Computed properties of Co2AgAl (Fm-3m)

Co2AgAl was modelled from Co2FeAl (Fm-3m) by replacing Fe by Ag.

Structure relaxed by PBEsol in the program VASP. Also run on that structure: LAK (VASP). Relaxed separately: the machine-learned potential PET-OMat-S.

Computing times, on virtual CPUs of a shared server
Method | k-points | One run
PBEsol (VASP) | 11×11×11 | 1.7 min on 1 CPU
LAK (VASP) | 11×11×11 | 9.4 min on 1 CPU
PET-OMat-S | n/a | under 1 s on 1 CPU
One run is the wall time to compute the 4-atom cell from scratch, at fixed geometry with those k-points, plus any analysis of its bands, orbitals and charges, which differs between methods.

A machine-learned potential finds that this structure, once disturbed, distorts and gains at least 41 meV per atom. The plasma energy is the unscreened one, from the bands' slopes on the Fermi surface, which was sampled on a fine grid of its own, and not on the k-mesh. It is not the plasmon's energy, which is shifted by transitions between bands. Among metals that have been measured, Drude fits to optical data mostly come within 10% of such values for simple and noble metals. They are up to about 40% lower for transition metals and their compounds, and lower still for strongly correlated ones. Bulk Co2AgAl was computed with parallel spins. At its relaxed geometry under PBEsol, the lower of two antiparallel starts ends about 40 meV per magnetic atom higher, and no other order was tried.

Cubic, Fm-3m (No. 225), with a = 5.845 Å
Al 4a (0, 0, 0)
Ag 4b (0, 0, 1/2)
Co 8c (1/4, 1/4, 1/4)

Property | PBEsol | PET-OMat-S | LAK
Formation energy (eV/atom) | 0.069 | 0.084 | n/a
Spin moment per atom (μB) | 0.33 | n/a | 0.65
Volume per atom (Å³) | 12.48 | 13.01 | n/a
Drude plasma energy (mean over directions), in eV | 4.47 | n/a | n/a

It has no band gap in PBEsol, and the states at the Fermi level are mainly Co d.

At 0 K, PET-OMat-S finds it unstable, with imaginary vibration in a supercell of 32 atoms (down to 37i cm⁻¹). In PBEsol it is unstable against its elements.